Relaxed structures: CuAlTe2

In CuAlTe2, one Al atom in 8 was replaced by Mg, Si or Ga. All runs used one cell of 32 atoms, in which the atoms and the lattice relaxed.

Mg substituting for Al in CuAlTe2 (I-42d), 1 in 8, relaxed in PBEsol (GPAW):
{"group": "I-4", "cell": {"a": 8.469, "c": 24.144}, "sites": [["Al", "2a", 0, 0, 0], ["Al", "2c", 0, 0.5, 0.25], ["Al", "2d", 0, 0.5, 0.75], ["Al", "8g", 0.245, 0.251, 0.875], ["Cu", "4e", 0, 0, 0.2538], ["Cu", "4f", 0, 0.5, 0.5007], ["Cu", "8g", 0.2453, 0.7528, 0.8738], ["Mg", "2b", 0, 0, 0.5], ["Te", "8g", 0.0059, 0.7536, 0.314], ["Te", "8g", 0.0061, 0.7613, 0.8099], ["Te", "8g", 0.0062, 0.2567, 0.0623], ["Te", "8g", 0.0077, 0.2642, 0.5659]]}

Si substituting for Al in CuAlTe2 (I-42d), 1 in 8, relaxed in PBEsol (GPAW):
{"group": "I-4", "cell": {"a": 8.5, "c": 23.856}, "sites": [["Al", "2a", 0, 0, 0], ["Al", "2c", 0, 0.5, 0.25], ["Al", "2d", 0, 0.5, 0.75], ["Al", "8g", 0.2471, 0.2509, 0.8749], ["Cu", "4e", 0, 0, 0.2508], ["Cu", "4f", 0, 0.5, 0.0015], ["Cu", "8g", 0.2488, 0.2496, 0.625], ["Si", "2b", 0, 0, 0.5], ["Te", "8g", 0.0048, 0.7559, 0.313], ["Te", "8g", 0.0059, 0.2548, 0.063], ["Te", "8g", 0.0066, 0.2621, 0.5624], ["Te", "8g", 0.0077, 0.757, 0.8119]]}

Ga substituting for Al in CuAlTe2 (I-42d), 1 in 8, relaxed in PBEsol (GPAW):
{"group": "I-4", "cell": {"a": 8.49, "c": 23.858}, "sites": [["Al", "2a", 0, 0, 0], ["Al", "2c", 0, 0.5, 0.25], ["Al", "2d", 0, 0.5, 0.75], ["Al", "8g", 0.2496, 0.7499, 0.6249], ["Cu", "4e", 0, 0, 0.25], ["Cu", "4f", 0, 0.5, 0.5004], ["Cu", "8g", 0.2499, 0.7501, 0.375], ["Ga", "2b", 0, 0, 0.5], ["Te", "8g", 0.0059, 0.7561, 0.3125], ["Te", "8g", 0.0059, 0.2562, 0.0625], ["Te", "8g", 0.0062, 0.7561, 0.8125], ["Te", "8g", 0.0069, 0.2568, 0.5627]]}
